TiRuCN (P-3m1)

This crystal was modelled from TiMoCN (P-3m1; itself made from MoN by substitution) by replacing Mo by Ru.

We optimised the atoms and lattice with plane-wave r2SCAN in our DFT code, keeping the symmetry. We then ran the hybrid HSE06 (our DFT code) on the result. For comparison we relaxed it with PBEsol (our DFT code) and the machine-learned potential PET-MAD-S 1.6.

Computing times, on virtual CPUs of a shared AMD EPYC server
Method | k-points | One run
r2SCAN (our DFT code) | 16×16×4 | 49 s on 1 CPU
PBEsol (our DFT code) | 16×16×4 | 27 s on 1 CPU
revTPSS (VASP) | 16×16×4 | not given
r2SCAN-L (VASP) | 16×16×4 | not given
HSE06 (our DFT code) | 13×13×3 | 29 s on 4 CPUs
HSE12 (our DFT code) | 13×13×3 | 39 s on 4 CPUs
PET-MAD-S 1.6 | n/a | 1.2 s on 1 CPU
One run is the wall time to compute the 8-atom cell from scratch, at fixed geometry with those k-points, plus any analysis of its bands, orbitals and charges, which differs between methods.

A machine-learned potential finds that this structure, once disturbed, distorts and gains at least 64 meV per atom. The formation energy's elemental references include diamond-cubic C. HSE06 tends to make a metal's bands too wide and its moments too large, so a GGA is often nearer to measurement. The density of states is a broadened average over interpolated bands, and can be 20% or more from the value at the Fermi level itself.

The crystal is trigonal (P-3m1). Its primitive cell in fractional coordinates:
a, b, c = 2.925, 2.925, 10.9 Å; α, β, γ = 90°, 90°, 120°
C 0.6667 0.3333 0.865
C 0.3333 0.6667 0.135
N 0.3333 0.6667 0.393
N 0.6667 0.3333 0.607
Ti 0 0 0.5
Ti 0 0 0
Ru 0 0 0.2422
Ru 0 0 0.7578

At 0 K, PBEsol finds it unstable against strain.

Property | Method and value
Formation energy (eV/atom) | r2SCAN gives −0.286, PBEsol gives −0.281, PET-MAD-S 1.6 gives −0.340
Volume per atom (Å³) | r2SCAN gives 10.10, PBEsol gives 9.80, PET-MAD-S 1.6 gives 10.18
Density of states at E_F (states/eV per atom) | r2SCAN gives 0.63, HSE06 gives 0.47, PBEsol gives 0.64
Highest phonon at Γ (cm⁻¹) | PBEsol gives 671, PET-MAD-S 1.6 gives 695

It has no band gap in r2SCAN, and the states at the Fermi level are mainly Ru d and Ti d. It has none in HSE06 or HSE12 either.